Crystal record: ZrTi3Pd2 (Amm2)

ZrTi3Pd2 was modelled from Zr2Au (C2/m) by replacing Au by Pd, then replacing 75% of the Zr by Ti in an ordered pattern.

How was it computed?
r2SCAN: meta-GGA DFT (our DFT code), gave the structure
HSE06: hybrid DFT (our DFT code), relaxed for itself
PBEsol: plane-wave DFT (our DFT code), relaxed for itself

Computing times, on virtual CPUs of a shared AMD EPYC server
Method | k-points | One run
r2SCAN (our DFT code) | 8×8×8 | 84 s on 1 CPU
PBEsol (our DFT code) | 8×8×8 | 63 s on 1 CPU
LAK (VASP) | 8×8×8 | not given
TM (VASP) | 8×8×8 | not given
HSE06 (our DFT code) | 7×7×7 | 1.7 min on 4 CPUs
RPA@r2SCAN (VASP) | n/a | not given
One run is the wall time to compute the 6-atom cell from scratch, at fixed geometry with those k-points, plus any analysis of its bands, orbitals and charges, which differs between methods. The RPA's time for a cell covers about twenty starts of its program, on the primitive cell and several k-meshes, which count as one run.

HSE06 tends to make a metal's bands too wide and its moments too large, so a GGA is often nearer to measurement. The density of states is a broadened average over interpolated bands, and can be 20% or more from the value at the Fermi level itself.

Where are the atoms?
The crystal is orthorhombic (Amm2). Its primitive cell in POSCAR format:
ZrTi3Pd2
1.0
-0.8538 -3.1555 3.0378
0.8546 -3.1586 -3.0408
4.4995 1.5793 2.905
Ti Zr Pd
3 1 2
Direct
0 0.1599 0.3198
0.5 0.6571 0.3142
0.5 0.3313 0.6626
0 0.8385 0.677
0 0.5075 0.015
0.5 0.0057 0.0113

What does the calculation predict?
Property | Method and value
Formation energy (eV/atom) | r2SCAN gives −0.447, HSE06 gives −0.495, PBEsol gives −0.446
Volume per atom (Å³) | r2SCAN gives 17.00, HSE06 gives 16.95, PBEsol gives 16.56
Bulk modulus (GPa) | HSE06 gives 145, PBEsol gives 148
Density of states within 0.4 eV of E_F (states/eV per atom) | r2SCAN gives 0.72, HSE06 gives 0.54, PBEsol gives 0.78
Shear modulus (GPa) | HSE06 gives 55, PBEsol gives 58
Debye temperature from elasticity (K) | HSE06 gives 357, PBEsol gives 364

It has no band gap in r2SCAN. It has none in HSE06 either. The force field EAM disagrees on the shear modulus, giving 27 GPa.

What is known of its stability?
At 0 K, r2SCAN finds no imaginary vibration at the zone centre. Its r2SCAN energy of mixing from Zr2Pd and Ti2Pd in the I4/mmm structure is +29 meV/atom. The RPA's numerical error is about 5 meV per atom in a crystal with a clear gap and 15 in one without, or at times three times that, so it doesn't resolve smaller differences. In RPA@r2SCAN (VASP), at the r2SCAN geometry, this crystal's formation energy from the elements is −0.451 eV/atom, and its energy of mixing from Zr2Pd and Ti2Pd in the I4/mmm structure is 20.3 meV/atom.